HfWN2 (P3m1)

This crystal was built from TiWN2 (P3m1; itself made from WN by substitution) by replacing Ti by Hf.

The geometry is from PBE (VASP, 520 eV cutoff) under symmetry constraints. Values from the machine-learned potential PET-OMat-S follow a separate relaxation.

Computing times, on virtual CPUs of a shared server
Method | k-points | One run
PBE (VASP) | 13×13×6 | 2 min on 1 CPU
LAK (VASP) | 13×13×6 | 4 min on 1 CPU
PET-OMat-S | n/a | under 1 s on 1 CPU
One run is the wall time to compute the 4-atom cell from scratch, at fixed geometry with those k-points, plus any analysis of its bands, orbitals and charges, which differs between methods.

A machine-learned potential finds that this structure, once disturbed, distorts and gains at least 145 meV per atom. The Fermi velocity is from interpolated bands, which at times puts it 10 to 20% too low. The density of states is a broadened average over interpolated bands, and can be 20% or more from the value at the Fermi level itself.

The crystal is trigonal, P3m1 (No. 156), with a = 3.173 Å, c = 6.106 Å. Its sites are N 1b (1/3, 2/3, 0.021), 1c (2/3, 1/3, 0.525); Hf 1c (2/3, 1/3, 0.861); W 1b (1/3, 2/3, 0.344).

Property | PBE | PET-OMat-S
Formation energy (eV/atom) | −0.628 | −0.620
Volume per atom (Å³) | 13.31 | 13.47
Bulk modulus (GPa) | n/a | 205
Density of states at E_F (states/eV per atom) | 0.26 | n/a
Mean Fermi velocity (10⁵ m/s) | 2.3 | n/a

It has no band gap in PBE, and the states at the Fermi level are mainly W d. In GPAW, PBE gives a formation energy of −0.570 eV/atom. With 18×18×8 k-points in place of 13×13×6, PBE gives a mean Fermi velocity of 2.5 × 10⁵ m/s.

At 0 K, PET-OMat-S finds it unstable, with imaginary vibration in a supercell of 16 atoms (down to 117i cm⁻¹).